Relaxed structures: ZnGeAs2

Films of ZnGeAs2 with (110) faces were cut to different thicknesses. Each has the bulk's composition, and bare surfaces. The in-plane lattice was held at the bulk's, and all atoms relaxed.

ZnGeAs2 (I-42d), relaxed in LDA (GPAW):
{"group": "I-42d", "cell": {"a": 5.596, "c": 11.091}, "sites": [["As", "8d", 0.2466, 0.75, 0.125], ["Ge", "4b", 0, 0, 0.5], ["Zn", "4a", 0, 0, 0]]}

The (110) surface of ZnGeAs2 (I-42d), 4.0 Å film, relaxed in LDA (GPAW):
8
Lattice="6.8124 0 0 -2.2162 6.4419 0 0 0 15.0051" pbc="T T F"
As 2.451 5.471 6.097
As 0.211 2.323 6.491
Ge 6.526 0.042 7.1
Zn 2.261 3.438 7.323
Zn 3.37 0.217 7.682
Ge 5.418 3.262 7.905
As -0.897 5.544 8.514
As 3.559 2.25 8.908

The (110) surface of ZnGeAs2 (I-42d), 5.9 Å film, relaxed in LDA (GPAW):
12
Lattice="6.8124 0 0 -2.2162 6.4419 0 0 0 16.9835" pbc="T T F"
As 2.326 5.66 6.203
As -0.044 2.409 6.36
Ge 6.606 0.059 6.909
Zn 2.1 3.397 6.95
As 3.544 2.21 8.496
Ge -0.982 3.131 8.492
As -0.855 5.593 8.488
Zn 1.564 6.175 8.492
Zn 6.581 0.13 10.034
Ge 2.175 3.397 10.074
As 0.005 2.478 10.624
As 2.299 5.622 10.78

The (110) surface of ZnGeAs2 (I-42d), 7.9 Å film, relaxed in LDA (GPAW):
16
Lattice="6.8124 0 0 -2.2162 6.4419 0 0 0 18.9618" pbc="T T F"
As 2.323 5.682 6.157
As -0.042 2.395 6.374
Ge 6.553 0.07 6.989
Zn 2.072 3.454 6.954
Zn 1.414 6.354 8.336
As 3.488 2.319 8.486
Ge -1.031 3.138 8.459
As -0.906 5.577 8.543
As 2.501 5.577 10.419
As 0.082 2.319 10.475
Ge 2.375 3.138 10.503
Zn -1.993 6.354 10.626
Ge 3.146 0.07 11.972
Zn 5.479 3.454 12.008
As 3.364 2.395 12.588
As -1.083 5.682 12.805
